TiPdAl (P63/mmc)

The starting structure is a calculated one, made by putting other elements into a structure from the Materials Project or the Crystallography Open Database and relaxing it with the learned potential PET-OMat.

Our DFT code relaxed the cell in r2SCAN, with our DFT code's soft PAW datasets, plane waves to 500 eV, Gaussian smearing of 0.1 eV. A copy was also relaxed with the hybrid HSE06 (our DFT code).

Computing times, on virtual CPUs of a shared AMD EPYC server
Method | k-points | One run
r2SCAN (our DFT code) | 10×10×7 | 27 s on 1 CPU
r2SCAN (VASP) | 10×10×7 | not given
SCAN+rVV10 (VASP) | 10×10×7 | not given
LAK (VASP) | 10×10×7 | not given
HSE06 (our DFT code) | 8×8×6 | 50 s on 4 CPUs
HSE12 (our DFT code) | 8×8×6 | 50 s on 4 CPUs
One run is the wall time to compute the 6-atom cell from scratch, at fixed geometry with those k-points, plus any analysis of its bands, orbitals and charges, which differs between methods.

The plasma energy is the unscreened one, from the bands' slopes on the Fermi surface, which was sampled on a fine grid of its own, and not on the k-mesh. It is not the plasmon's energy, which is shifted by transitions between bands. Among metals that have been measured, Drude fits to optical data mostly come within 10% of such values for simple and noble metals. They are up to about 40% lower for transition metals and their compounds, and lower still for strongly correlated ones. The mean over directions is a root mean square, and can be far from the value in any one direction: here the values in the basal plane and along c differ by a factor of up to 2.3. The product ρλ of resistivity and mean free path follows from the Fermi surface alone, which was sampled on a fine grid of its own, and not on the k-mesh. It assumes one mean free path λ for all electrons, and gives neither ρ nor λ by itself. The smaller it is, the less resistivity a thin film's or wire's surfaces add. As a guide to real films it is rough: among metals that have been measured, fits to resistivity against thickness match it for some, and are larger for most, at times tenfold. The mean over directions is a harmonic one, and can be far from the value in any one direction: here the values in the basal plane and along c differ by a factor of up to 4.5. HSE06 tends to make a metal's bands too wide and its moments too large, so a GGA is often nearer to measurement.

Property | r2SCAN | HSE06
Formation energy (eV/atom) | −0.698 | −0.767
Volume per atom (Å³) | 15.21 | 15.15
Drude plasma energy (mean over directions), in eV | 4.65 | n/a
Resistivity times mean free path, ρλ (mean over directions), in 10⁻¹⁶ Ω m² | 10.2 | n/a

It has no band gap in r2SCAN. It has none in HSE06 or HSE12 either.

At 0 K, PBEsol in our DFT code finds it unstable, with imaginary vibration at the zone centre (down to 55i cm⁻¹).

The crystal is hexagonal, P63/mmc (No. 194), with a = 4.453 Å, c = 5.315 Å. Its sites are Al 2d (2/3, 1/3, 1/4); Ti 2a (0, 0, 0); Pd 2c (1/3, 2/3, 1/4).